Relaxed structures: CdZnSSe

Biaxial strain was applied to CdZnSSe in the (010) plane. Positive strain is tensile. Indices refer to the conventional cell of the ordered crystal (Cm). The atoms and the rest of the lattice relaxed, so that the only stress is the imposed one.

CdZnSSe (Cm), -3% biaxial strain in the (010) plane, relaxed in PBE (VASP):
{"group": "Cm", "cell": {"a": 14.812, "b": 4.232, "c": 9.549, "beta": 105.35}, "sites": [["Cd", "2a", 0.0548, 0, 0.6125], ["Cd", "2a", 0.1135, 0, 0.2371], ["Cd", "2a", 0.2234, 0.5, 0.9487], ["S", "2a", 0.0654, 0.5, 0.7635], ["S", "2a", 0.1958, 0, 0.5061], ["S", "2a", 0.2377, 0, 0.0982], ["Se", "2a", 0.0078, 0.5, 0.149], ["Se", "2a", 0.3577, 0.5, 0.8144], ["Se", "2a", 0.3929, 0.5, 0.4107], ["Zn", "2a", 0.2771, 0.5, 0.5542], ["Zn", "2a", 0.3807, 0, 0.2693], ["Zn", "2a", 0.4472, 0, 0.8823]]}

CdZnSSe (Cm), -1.5% biaxial strain in the (010) plane, relaxed in PBE (VASP):
{"group": "Cm", "cell": {"a": 15.041, "b": 4.164, "c": 9.697, "beta": 105.35}, "sites": [["Cd", "2a", 0.0559, 0, 0.6132], ["Cd", "2a", 0.1136, 0, 0.2345], ["Cd", "2a", 0.2247, 0.5, 0.9487], ["S", "2a", 0.0668, 0.5, 0.7687], ["S", "2a", 0.193, 0, 0.5018], ["S", "2a", 0.2394, 0, 0.1028], ["Se", "2a", 0.0052, 0.5, 0.1459], ["Se", "2a", 0.3552, 0.5, 0.811], ["Se", "2a", 0.3947, 0.5, 0.4155], ["Zn", "2a", 0.2767, 0.5, 0.5524], ["Zn", "2a", 0.3817, 0, 0.2702], ["Zn", "2a", 0.4472, 0, 0.8814]]}

CdZnSSe (Cm), +1.5% biaxial strain in the (010) plane, relaxed in PBE (VASP):
{"group": "Cm", "cell": {"a": 15.499, "b": 4.049, "c": 9.992, "beta": 105.35}, "sites": [["Cd", "2a", 0.057, 0, 0.6131], ["Cd", "2a", 0.1144, 0, 0.2312], ["Cd", "2a", 0.2258, 0.5, 0.9475], ["S", "2a", 0.0684, 0.5, 0.7758], ["S", "2a", 0.1891, 0, 0.4961], ["S", "2a", 0.2418, 0, 0.1092], ["Se", "2a", 0.0017, 0.5, 0.142], ["Se", "2a", 0.3517, 0.5, 0.8066], ["Se", "2a", 0.3968, 0.5, 0.4223], ["Zn", "2a", 0.2767, 0.5, 0.5507], ["Zn", "2a", 0.3829, 0, 0.2707], ["Zn", "2a", 0.4476, 0, 0.8808]]}

CdZnSSe (Cm), +3% biaxial strain in the (010) plane, relaxed in PBE (VASP):
{"group": "Cm", "cell": {"a": 15.728, "b": 4.002, "c": 10.14, "beta": 105.35}, "sites": [["Cd", "2a", 0.0571, 0, 0.613], ["Cd", "2a", 0.1149, 0, 0.2304], ["Cd", "2a", 0.2261, 0.5, 0.9471], ["S", "2a", 0.069, 0.5, 0.7782], ["S", "2a", 0.1878, 0, 0.4942], ["S", "2a", 0.2426, 0, 0.1114], ["Se", "2a", 0.0007, 0.5, 0.1407], ["Se", "2a", 0.3505, 0.5, 0.8053], ["Se", "2a", 0.3976, 0.5, 0.4246], ["Zn", "2a", 0.2767, 0.5, 0.5502], ["Zn", "2a", 0.3831, 0, 0.2705], ["Zn", "2a", 0.4479, 0, 0.8806]]}

CdZnSSe (Cm), +3% biaxial strain in the (010) plane, other dimensions held, relaxed in PBE (VASP):
{"group": "Cm", "cell": {"a": 15.728, "b": 4.102, "c": 10.14, "beta": 105.35}, "sites": [["Cd", "2a", 0.0569, 0, 0.6136], ["Cd", "2a", 0.1144, 0, 0.2309], ["Cd", "2a", 0.2256, 0.5, 0.9481], ["S", "2a", 0.0684, 0.5, 0.7756], ["S", "2a", 0.189, 0, 0.4957], ["S", "2a", 0.242, 0, 0.109], ["Se", "2a", 0.0022, 0.5, 0.1422], ["Se", "2a", 0.3517, 0.5, 0.807], ["Se", "2a", 0.3969, 0.5, 0.4221], ["Zn", "2a", 0.2767, 0.5, 0.5509], ["Zn", "2a", 0.3826, 0, 0.2704], ["Zn", "2a", 0.4477, 0, 0.8805]]}
